Relaxed structures: V3C2Si

One point defect at a time was put into V3C2Si: C vacancy; V vacancy (6-fold site). The perfect cell has 48 atoms. Its lattice was held, and the atoms relaxed.

V3C2Si (P63/mmc), relaxed in PBEsol:
{"group": "P6_3/mmc", "cell": {"a": 2.897, "c": 16.939}, "sites": [["C", "4f", "1/3", "2/3", 0.0718], ["Si", "2b", 0, 0, 0.25], ["V", "2a", 0, 0, 0], ["V", "4f", "1/3", "2/3", 0.6361]]}

A neutral C vacancy in V3C2Si (P63/mmc), 48-atom cell, relaxed in r2SCAN:
{"group": "P3m1", "cell": {"a": 5.843, "c": 16.958}, "sites": [["C", "1a", 0, 0, 0.9273], ["C", "1c", "2/3", "1/3", 0.0722], ["C", "1c", "2/3", "1/3", 0.4297], ["C", "3d", 0.0001, 0.5001, 0.9274], ["C", "3d", 0.0009, 0.5004, 0.5721], ["C", "3d", 0.1664, 0.3328, 0.4292], ["C", "3d", 0.1668, 0.3336, 0.0722], ["Si", "1b", "1/3", "2/3", 0.251], ["Si", "1b", "1/3", "2/3", 0.7462], ["Si", "3d", 0.3302, 0.1651, 0.2507], ["Si", "3d", 0.3334, 0.1667, 0.7494], ["V", "1a", 0, 0, 0.1361], ["V", "1a", 0, 0, 0.367], ["V", "1b", "1/3", "2/3", 0.5011], ["V", "1b", "1/3", "2/3", 0.9997], ["V", "1c", "2/3", "1/3", 0.6344], ["V", "1c", "2/3", "1/3", 0.864], ["V", "3d", 0.0019, 0.501, 0.3635], ["V", "3d", 0.1667, 0.3333, 0.8629], ["V", "3d", 0.1685, 0.3369, 0.6376], ["V", "3d", 0.3332, 0.1666, 0.9997], ["V", "3d", 0.3421, 0.1711, 0.4984], ["V", "3d", 0.5001, 0.0003, 0.1368]]}

A neutral C vacancy in V3C2Si (P63/mmc), 48-atom cell, relaxed in PBEsol:
{"group": "P3m1", "cell": {"a": 5.795, "c": 16.939}, "sites": [["C", "1a", 0, 0, 0.9278], ["C", "1c", "2/3", "1/3", 0.0717], ["C", "1c", "2/3", "1/3", 0.4298], ["C", "3d", 0.0001, 0.5001, 0.9279], ["C", "3d", 0.0008, 0.5004, 0.5716], ["C", "3d", 0.1665, 0.333, 0.4296], ["C", "3d", 0.1668, 0.3335, 0.0717], ["Si", "1b", "1/3", "2/3", 0.251], ["Si", "1b", "1/3", "2/3", 0.7465], ["Si", "3d", 0.331, 0.1655, 0.2507], ["Si", "3d", 0.3331, 0.1666, 0.7493], ["V", "1a", 0, 0, 0.136], ["V", "1a", 0, 0, 0.3671], ["V", "1b", "1/3", "2/3", 0.5011], ["V", "1b", "1/3", "2/3", 0.9998], ["V", "1c", "2/3", "1/3", 0.6341], ["V", "1c", "2/3", "1/3", 0.8641], ["V", "3d", 0.0016, 0.5008, 0.3641], ["V", "3d", 0.1667, 0.3334, 0.8632], ["V", "3d", 0.168, 0.336, 0.6369], ["V", "3d", 0.3332, 0.1666, 0.9997], ["V", "3d", 0.3416, 0.1708, 0.4986], ["V", "3d", 0.5002, 0.0003, 0.1365]]}

A neutral V vacancy (6-fold site) in V3C2Si (P63/mmc), 48-atom cell, relaxed in r2SCAN:
{"group": "P-3m1", "cell": {"a": 5.843, "c": 16.958}, "sites": [["C", "2d", "1/3", "2/3", 0.0707], ["C", "2d", "1/3", "2/3", 0.4279], ["C", "6i", 0.167, 0.3341, 0.5725], ["C", "6i", 0.1681, 0.3363, 0.9277], ["Si", "2c", 0, 0, 0.2491], ["Si", "6i", 0.009, 0.5045, 0.249], ["V", "1b", 0, 0, 0.5], ["V", "2d", "1/3", "2/3", 0.6381], ["V", "2d", "1/3", "2/3", 0.8603], ["V", "3e", 0, 0.5, 0], ["V", "3f", 0, 0.5, 0.5], ["V", "6i", 0.1645, 0.3289, 0.1334], ["V", "6i", 0.1669, 0.3337, 0.3637]]}

A neutral V vacancy (6-fold site) in V3C2Si (P63/mmc), 48-atom cell, relaxed in PBEsol:
{"group": "P-3m1", "cell": {"a": 5.795, "c": 16.939}, "sites": [["C", "2d", "1/3", "2/3", 0.0705], ["C", "2d", "1/3", "2/3", 0.4282], ["C", "6i", 0.1667, 0.3333, 0.929], ["C", "6i", 0.1669, 0.3338, 0.572], ["Si", "2c", 0, 0, 0.2489], ["Si", "6i", 0.0055, 0.5028, 0.2487], ["V", "1b", 0, 0, 0.5], ["V", "2d", "1/3", "2/3", 0.6373], ["V", "2d", "1/3", "2/3", 0.8618], ["V", "3e", 0, 0.5, 0], ["V", "3f", 0, 0.5, 0.5], ["V", "6i", 0.1647, 0.3294, 0.1333], ["V", "6i", 0.1669, 0.3338, 0.3637]]}
